Relaxed structures: Co3Al

Films of Co3Al with (110) faces were cut to different thicknesses. Each has the bulk's composition, and bare surfaces. The in-plane lattice was held at the bulk's, and all atoms relaxed.

Co3Al (Fm-3m), spin-polarized, relaxed in PBEsol:
{"group": "Fm-3m", "cell": {"a": 5.599}, "sites": [["Al", "4b", 0, 0, 0.5], ["Co", "4a", 0, 0, 0], ["Co", "8c", 0.25, 0.25, 0.25]]}

The (110) surface of Co3Al (Fm-3m), 4.0 Å film, spin-polarized, relaxed in PBEsol:
8
Lattice="3.9594 0 0 0 5.5995 0 0 0 14.9804" pbc="T T F"
Al 1.98 0 6.267
Co 0 1.491 6.628
Co 1.98 2.8 6.63
Co 0 4.108 6.628
Co 0 0 8.351
Co 1.98 1.309 8.352
Co 1.98 4.291 8.352
Al 0 2.8 8.714

The (110) surface of Co3Al (Fm-3m), 4.0 Å film, spin-polarized, relaxed in r2SCAN:
8
Lattice="4.0003 0 0 0 5.6572 0 0 0 14.9804" pbc="T T F"
Al 2 0 6.266
Co 0 1.49 6.642
Co 2 2.829 6.562
Co 0 4.168 6.642
Co 2 1.339 8.339
Co 2 4.318 8.339
Co 0 0 8.419
Al 0 2.829 8.714

The (110) surface of Co3Al (Fm-3m), 5.9 Å film, spin-polarized, relaxed in PBEsol:
12
Lattice="3.9594 0 0 0 5.5995 0 0 0 16.9608" pbc="T T F"
Al 1.98 0 6.316
Co 0 1.44 6.581
Co 1.98 2.8 6.611
Co 0 4.16 6.581
Co 0 0 8.48
Co 1.98 1.336 8.48
Al 0 2.8 8.48
Co 1.98 4.264 8.48
Co 1.98 2.8 10.349
Co 0 1.44 10.379
Co 0 4.16 10.379
Al 1.98 0 10.645

The (110) surface of Co3Al (Fm-3m), 5.9 Å film, spin-polarized, relaxed in r2SCAN:
12
Lattice="4.0003 0 0 0 5.6572 0 0 0 16.9608" pbc="T T F"
Al 2 0 6.343
Co 0 1.464 6.537
Co 0 4.193 6.537
Co 2 2.829 6.607
Co 0 0 8.48
Co 2 1.356 8.48
Al 0 2.829 8.48
Co 2 4.302 8.48
Co 0 1.464 10.424
Co 2 2.829 10.354
Co 0 4.193 10.424
Al 2 0 10.618

The (110) surface of Co3Al (Fm-3m), 7.9 Å film, spin-polarized, relaxed in PBEsol:
16
Lattice="3.9594 0 0 0 5.5995 0 0 0 18.9411" pbc="T T F"
Al 1.98 0 6.342
Co 0 1.456 6.602
Co 1.98 2.8 6.551
Co 0 4.143 6.602
Co 0 0 8.429
Co 1.98 1.394 8.445
Co 1.98 4.205 8.445
Al 0 2.8 8.555
Al 1.98 0 10.386
Co 0 1.406 10.496
Co 1.98 2.8 10.512
Co 0 4.194 10.496
Co 1.98 1.343 12.339
Co 1.98 4.256 12.339
Co 0 0 12.39
Al 0 2.8 12.6

The (110) surface of Co3Al (Fm-3m), 7.9 Å film, spin-polarized, relaxed in r2SCAN:
16
Lattice="4.0003 0 0 0 5.6572 0 0 0 18.9411" pbc="T T F"
Al 2 0 6.354
Co 0 1.47 6.521
Co 0 4.187 6.521
Co 2 2.829 6.572
Co 0 0 8.406
Co 2 1.387 8.476
Al 0 2.829 8.489
Co 2 4.27 8.476
Al 2 0 10.453
Co 0 1.441 10.466
Co 2 2.829 10.535
Co 0 4.216 10.466
Co 0 0 12.369
Co 2 1.358 12.42
Co 2 4.299 12.42
Al 0 2.829 12.587
